Relaxed structures: HfMo3N4

In HfMo3N4, every Hf atom was replaced by Ti or Zr. Each began in the structure of HfMo3N4, and the atoms and the lattice relaxed within its symmetry.

TiMo3N4 (P2/m), held on the lattice of HfMo3N4, relaxed in PBE (Quantum ESPRESSO):
{"group": "P2/m", "cell": {"a": 5.004, "b": 2.927, "c": 5.75, "beta": 90.19}, "sites": [["Mo", "1a", 0, 0, 0], ["Mo", "1c", 0, 0, 0.5], ["Mo", "1h", 0.5, 0.5, 0.5], ["N", "2m", 0.336, 0, 0.7547], ["N", "2n", 0.1667, 0.5, 0.2479], ["Ti", "1e", 0.5, 0.5, 0]]}
